Relaxed structures: TaV2

In TaV2, every V atom was replaced by Cr, Co or Hf. Each began in the structure of TaV2, and the atoms and the lattice relaxed within its symmetry.

TaCr2 (Fd-3m), relaxed in PBE (Quantum ESPRESSO):
{"group": "Fd-3m", "origin": 2, "cell": {"a": 6.929}, "sites": [["Cr", "16d", 0, 0, 0.5], ["Ta", "8a", 0.125, 0.125, 0.125]]}

TaHf2 (Fd-3m), unstable to distortion according to a learned potential, relaxed in PBE (Quantum ESPRESSO):
{"group": "Fd-3m", "origin": 2, "cell": {"a": 7.972}, "sites": [["Hf", "16c", 0, 0, 0], ["Ta", "8b", 0.125, 0.125, 0.625]]}

TaCo2 (Fd-3m), held on the lattice of TaV2, spin-polarized, relaxed in PBE (Quantum ESPRESSO):
{"group": "Fd-3m", "origin": 2, "cell": {"a": 7.129}, "sites": [["Co", "16c", 0, 0, 0], ["Ta", "8b", 0.125, 0.125, 0.625]]}
